Relaxed structures: Fe2Co3Pt5

Films of Fe2Co3Pt5 with (110) faces were cut to different thicknesses. Each has the bulk's composition, and bare surfaces. The in-plane lattice was held at the bulk's, and all atoms relaxed.

Fe2Co3Pt5 (P4/mmm), spin-polarized, relaxed in r2SCAN:
{"group": "P4/mmm", "cell": {"a": 2.696, "c": 18.658}, "sites": [["Co", "1b", 0, 0, 0.5], ["Co", "2g", 0, 0, 0.0993], ["Fe", "2g", 0, 0, 0.2996], ["Pt", "1c", 0.5, 0.5, 0], ["Pt", "2h", 0.5, 0.5, 0.1981], ["Pt", "2h", 0.5, 0.5, 0.4008]]}

The (110) surface of Fe2Co3Pt5 (P4/mmm), 3.8 Å film, spin-polarized, relaxed in PBEsol:
20
Lattice="18.4272 0 0 0 3.7779 0 0 0 14.889" pbc="T T F"
Pt 0 0 6.526
Pt 3.749 0 6.512
Pt 7.304 0 6.513
Pt 11.123 0 6.513
Pt 14.678 0 6.512
Fe 5.53 1.889 6.528
Fe 12.897 1.889 6.528
Co 1.865 1.889 6.714
Co 9.214 1.889 6.75
Co 16.562 1.889 6.714
Co 9.214 0 8.139
Co 1.865 0 8.175
Co 16.562 0 8.175
Fe 5.53 0 8.361
Fe 12.897 0 8.361
Pt 0 1.889 8.363
Pt 3.749 1.889 8.377
Pt 7.304 1.889 8.376
Pt 11.123 1.889 8.376
Pt 14.678 1.889 8.377

The (110) surface of Fe2Co3Pt5 (P4/mmm), 3.8 Å film, spin-polarized, relaxed in r2SCAN:
20
Lattice="18.6607 0 0 0 3.8146 0 0 0 14.889" pbc="T T F"
Pt 0 0 6.538
Pt 3.786 0 6.512
Pt 7.449 0 6.514
Pt 11.212 0 6.514
Pt 14.875 0 6.512
Fe 5.612 1.907 6.497
Fe 13.049 1.907 6.497
Co 1.896 1.907 6.608
Co 9.33 1.907 6.584
Co 16.765 1.907 6.608
Co 1.896 0 8.281
Co 9.33 0 8.305
Co 16.765 0 8.281
Fe 5.612 0 8.392
Fe 13.049 0 8.392
Pt 0 1.907 8.351
Pt 3.786 1.907 8.377
Pt 7.449 1.907 8.375
Pt 11.212 1.907 8.375
Pt 14.875 1.907 8.377

The (110) surface of Fe2Co3Pt5 (P4/mmm), 5.7 Å film, spin-polarized, relaxed in PBEsol:
30
Lattice="18.4272 0 0 0 3.7779 0 0 0 16.7781" pbc="T T F"
Pt 0 0 6.534
Pt 3.663 0 6.526
Pt 7.38 0 6.528
Pt 11.047 0 6.528
Pt 14.764 0 6.526
Fe 5.525 1.889 6.522
Fe 12.902 1.889 6.522
Co 1.83 1.889 6.594
Co 9.214 1.889 6.58
Co 16.597 1.889 6.594
Co 1.838 0 8.389
Fe 5.522 0 8.389
Co 9.214 0 8.389
Fe 12.905 0 8.389
Co 16.589 0 8.389
Pt 0 1.889 8.389
Pt 3.676 1.889 8.389
Pt 7.377 1.889 8.389
Pt 11.05 1.889 8.389
Pt 14.751 1.889 8.389
Pt 0 0 10.244
Pt 7.38 0 10.25
Pt 11.047 0 10.25
Co 1.83 1.889 10.184
Co 9.214 1.889 10.198
Co 16.597 1.889 10.184
Pt 3.663 0 10.252
Pt 14.764 0 10.252
Fe 5.525 1.889 10.256
Fe 12.902 1.889 10.256

The (110) surface of Fe2Co3Pt5 (P4/mmm), 5.7 Å film, spin-polarized, relaxed in r2SCAN:
30
Lattice="18.6607 0 0 0 3.8146 0 0 0 16.7781" pbc="T T F"
Pt 0 0 6.493
Pt 3.721 0 6.499
Pt 7.465 0 6.493
Pt 11.196 0 6.493
Pt 14.94 0 6.499
Fe 5.613 1.907 6.544
Co 9.33 1.907 6.532
Fe 13.048 1.907 6.544
Co 1.851 1.907 6.563
Co 16.81 1.907 6.563
Co 1.862 0 8.389
Fe 5.597 0 8.389
Co 9.33 0 8.389
Fe 13.063 0 8.389
Co 16.798 0 8.389
Pt 0 1.907 8.389
Pt 3.712 1.907 8.389
Pt 7.485 1.907 8.389
Pt 11.176 1.907 8.389
Pt 14.948 1.907 8.389
Co 1.851 1.907 10.215
Fe 5.613 1.907 10.234
Co 9.33 1.907 10.246
Fe 13.048 1.907 10.234
Co 16.81 1.907 10.215
Pt 0 0 10.286
Pt 3.721 0 10.279
Pt 7.465 0 10.285
Pt 11.196 0 10.285
Pt 14.94 0 10.279

The (110) surface of Fe2Co3Pt5 (P4/mmm), 7.6 Å film, spin-polarized, relaxed in PBEsol:
40
Lattice="18.4272 0 0 0 3.7779 0 0 0 18.6671" pbc="T T F"
Pt 0 0 6.537
Pt 3.674 0 6.526
Pt 7.361 0 6.526
Pt 11.066 0 6.526
Pt 14.753 0 6.526
Co 1.831 1.889 6.625
Fe 5.52 1.889 6.556
Co 9.214 1.889 6.613
Fe 12.907 1.889 6.556
Co 16.596 1.889 6.625
Co 1.835 0 8.291
Co 9.214 0 8.269
Co 16.592 0 8.291
Fe 5.521 0 8.361
Fe 12.906 0 8.361
Pt 0 1.889 8.403
Pt 3.664 1.889 8.395
Pt 7.382 1.889 8.395
Pt 11.046 1.889 8.395
Pt 14.763 1.889 8.395
Pt 0 0 10.264
Pt 3.664 0 10.273
Pt 7.382 0 10.272
Pt 11.046 0 10.272
Pt 14.763 0 10.273
Fe 5.521 1.889 10.307
Fe 12.906 1.889 10.307
Co 1.835 1.889 10.376
Co 9.214 1.889 10.398
Co 16.592 1.889 10.376
Co 1.831 0 12.042
Co 16.596 0 12.042
Fe 5.52 0 12.112
Co 9.214 0 12.054
Fe 12.907 0 12.112
Pt 0 1.889 12.131
Pt 3.674 1.889 12.141
Pt 7.361 1.889 12.141
Pt 11.066 1.889 12.141
Pt 14.753 1.889 12.141

The (110) surface of Fe2Co3Pt5 (P4/mmm), 7.6 Å film, spin-polarized, relaxed in r2SCAN:
40
Lattice="18.6607 0 0 0 3.8146 0 0 0 18.6671" pbc="T T F"
Pt 0 0 6.494
Pt 3.714 0 6.482
Pt 7.468 0 6.475
Pt 11.192 0 6.475
Pt 14.946 0 6.482
Fe 5.6 1.907 6.546
Co 9.33 1.907 6.539
Fe 13.061 1.907 6.546
Co 1.858 1.907 6.566
Co 16.803 1.907 6.566
Co 1.856 0 8.332
Co 9.33 0 8.317
Co 16.805 0 8.332
Fe 5.598 0 8.352
Fe 13.063 0 8.352
Pt 0 1.907 8.379
Pt 3.714 1.907 8.374
Pt 7.487 1.907 8.372
Pt 11.174 1.907 8.372
Pt 14.947 1.907 8.374
Pt 0 0 10.288
Pt 3.714 0 10.293
Pt 7.487 0 10.295
Pt 11.174 0 10.295
Pt 14.947 0 10.293
Co 1.856 1.907 10.335
Fe 5.598 1.907 10.315
Fe 13.063 1.907 10.315
Co 16.805 1.907 10.335
Co 9.33 1.907 10.35
Co 1.858 0 12.101
Fe 5.6 0 12.121
Co 9.33 0 12.128
Fe 13.061 0 12.121
Co 16.803 0 12.101
Pt 0 1.907 12.173
Pt 3.714 1.907 12.185
Pt 7.468 1.907 12.193
Pt 11.192 1.907 12.193
Pt 14.946 1.907 12.185
